Relaxed structures: ZrOS

Sheets with different numbers of (0001) layers were taken from layered ZrOS, stacked as in the bulk. Indices refer to the conventional cell of the ordered crystal (P3m1). Each sheet stands free in vacuum, and its atoms and in-plane lattice relaxed.

A sheet of ZrOS (P3m1), 1 layer, relaxed in rev-vdW-DF2 (VASP):
3
Lattice="3.4291 0 0 -1.7145 2.9696 0 0 0 15.3335" pbc="T T F"
S 0 1.98 6.475
Zr 1.715 0.99 8.077
O 0 0 8.909

A sheet of ZrOS (P3m1), 2 layers, relaxed in rev-vdW-DF2 (VASP):
6
Lattice="3.4309 0 0 -1.7155 2.9713 0 0 0 20.2692" pbc="T T F"
S 0 1.981 6.328
Zr 1.715 0.99 7.931
O 0 0 8.756
S 0 1.981 11.56
Zr 1.715 0.99 13.162
O 0 0 13.993

A sheet of ZrOS (P3m1), 3 layers, relaxed in rev-vdW-DF2 (VASP):
9
Lattice="3.4339 0 0 -1.7169 2.9738 0 0 0 25.2049" pbc="T T F"
S 0 1.983 6.221
Zr 1.717 0.991 7.842
O 0 0 8.632
S 0 1.983 11.412
Zr 1.717 0.991 13.026
O 0 0 13.818
S 0 1.983 16.602
Zr 1.717 0.991 18.21
O 0 0 19.043
